Relaxed structures: CrCoPt2

In CrCoPt2, a fraction x of the Pt atoms was replaced by Ni. Every composition used one cell of 8 atoms with 4 of these sites, and the atoms and the lattice relaxed.

CrCoPt2 (P4/mmm), spin-polarized, relaxed in HISS (doubtful):
{"group": "P4/mmm", "cell": {"a": 3.996, "c": 3.64}, "sites": [["Co", "1c", 0.5, 0.5, 0], ["Cr", "1a", 0, 0, 0], ["Pt", "2e", 0, 0.5, 0.5]]}

CrCoPt2 (P4/mmm), spin-polarized, relaxed in HSE06 (doubtful):
{"group": "P4/mmm", "cell": {"a": 3.988, "c": 3.632}, "sites": [["Co", "1c", 0.5, 0.5, 0], ["Cr", "1a", 0, 0, 0], ["Pt", "2e", 0, 0.5, 0.5]]}

CrCoNiPt (Pmmm), spin-polarized, relaxed in PBEsol (doubtful):
{"group": "Pmmm", "cell": {"a": 3.6, "b": 3.615, "c": 3.665}, "sites": [["Co", "1f", 0.5, 0.5, 0], ["Cr", "1a", 0, 0, 0], ["Ni", "1d", 0.5, 0, 0.5], ["Pt", "1g", 0, 0.5, 0.5]]}

CrCoNiPt (Pmmm), spin-polarized, relaxed in r2SCAN (doubtful):
{"group": "Pmmm", "cell": {"a": 3.576, "b": 3.72, "c": 3.731}, "sites": [["Co", "1d", 0.5, 0, 0.5], ["Cr", "1a", 0, 0, 0], ["Ni", "1f", 0.5, 0.5, 0], ["Pt", "1g", 0, 0.5, 0.5]]}

CrCoNiPt (Pmmm), spin-polarized, relaxed in HISS (doubtful):
{"group": "Pmmm", "cell": {"a": 3.71, "b": 3.809, "c": 3.993}, "sites": [["Co", "1g", 0, 0.5, 0.5], ["Cr", "1a", 0, 0, 0], ["Ni", "1f", 0.5, 0.5, 0], ["Pt", "1d", 0.5, 0, 0.5]]}

CrCoNiPt (Pmmm), spin-polarized, relaxed in HSE06 (doubtful):
{"group": "Pmmm", "cell": {"a": 3.687, "b": 3.805, "c": 3.971}, "sites": [["Co", "1g", 0, 0.5, 0.5], ["Cr", "1a", 0, 0, 0], ["Ni", "1f", 0.5, 0.5, 0], ["Pt", "1d", 0.5, 0, 0.5]]}

Cr2Co2Ni3Pt (Fmmm), spin-polarized, relaxed in r2SCAN (doubtful):
{"group": "Fmmm", "cell": {"a": 7.055, "b": 7.279, "c": 7.307}, "sites": [["Co", "8d", 0.25, 0, 0.25], ["Cr", "8c", 0, 0.25, 0.25], ["Ni", "4b", 0, 0, 0.5], ["Ni", "8e", 0.25, 0.25, 0], ["Pt", "4a", 0, 0, 0]]}

CrCoNi2 (P4/mmm), spin-polarized, relaxed in PBEsol (doubtful):
{"group": "P4/mmm", "cell": {"a": 3.454, "c": 3.534}, "sites": [["Co", "1c", 0.5, 0.5, 0], ["Cr", "1a", 0, 0, 0], ["Ni", "2e", 0, 0.5, 0.5]]}
